Relaxed structures: Ni5Cu

In Ni5Cu, every Ni atom was replaced by Pd or Pt. Each began in the structure of Ni5Cu, and the atoms and the lattice relaxed within its symmetry.

Ni5Cu (P-6m2), spin-polarized, relaxed in r2SCAN:
{"group": "P-6m2", "cell": {"a": 2.459, "c": 12.25}, "sites": [["Cu", "1b", 0, 0, 0.5], ["Ni", "1e", "2/3", "1/3", 0], ["Ni", "2g", 0, 0, 0.1657], ["Ni", "2i", "2/3", "1/3", 0.3292]]}

Ni5Cu (P-6m2), spin-polarized, relaxed in HSE06 (doubtful):
{"group": "P-6m2", "cell": {"a": 2.524, "c": 12.506}, "sites": [["Cu", "1b", 0, 0, 0.5], ["Ni", "1e", "2/3", "1/3", 0], ["Ni", "2g", 0, 0, 0.1633], ["Ni", "2i", "2/3", "1/3", 0.3285]]}

Pd5Cu (P-6m2), relaxed in r2SCAN:
{"group": "P-6m2", "cell": {"a": 2.726, "c": 13.497}, "sites": [["Cu", "1b", 0, 0, 0.5], ["Pd", "1e", "2/3", "1/3", 0], ["Pd", "2g", 0, 0, 0.1719], ["Pd", "2i", "2/3", "1/3", 0.3449]]}

Pd5Cu (P-6m2), relaxed in PBEsol:
{"group": "P-6m2", "cell": {"a": 2.705, "c": 13.39}, "sites": [["Cu", "1b", 0, 0, 0.5], ["Pd", "1e", "2/3", "1/3", 0], ["Pd", "2g", 0, 0, 0.1714], ["Pd", "2i", "2/3", "1/3", 0.3438]]}

Pd5Cu (P-6m2), relaxed in HSE06:
{"group": "P-6m2", "cell": {"a": 2.723, "c": 13.59}, "sites": [["Cu", "1b", 0, 0, 0.5], ["Pd", "1e", "2/3", "1/3", 0], ["Pd", "2g", 0, 0, 0.1714], ["Pd", "2i", "2/3", "1/3", 0.344]]}

Pt5Cu (P-6m2), unstable to distortion according to a learned potential, relaxed in r2SCAN:
{"group": "P-6m2", "cell": {"a": 2.723, "c": 13.862}, "sites": [["Cu", "1b", 0, 0, 0.5], ["Pt", "1e", "2/3", "1/3", 0], ["Pt", "2g", 0, 0, 0.1724], ["Pt", "2i", "2/3", "1/3", 0.3468]]}

Pt5Cu (P-6m2), unstable to distortion according to a learned potential, relaxed in HSE06:
{"group": "P-6m2", "cell": {"a": 2.708, "c": 13.948}, "sites": [["Cu", "1b", 0, 0, 0.5], ["Pt", "1e", "2/3", "1/3", 0], ["Pt", "2g", 0, 0, 0.1714], ["Pt", "2i", "2/3", "1/3", 0.3449]]}
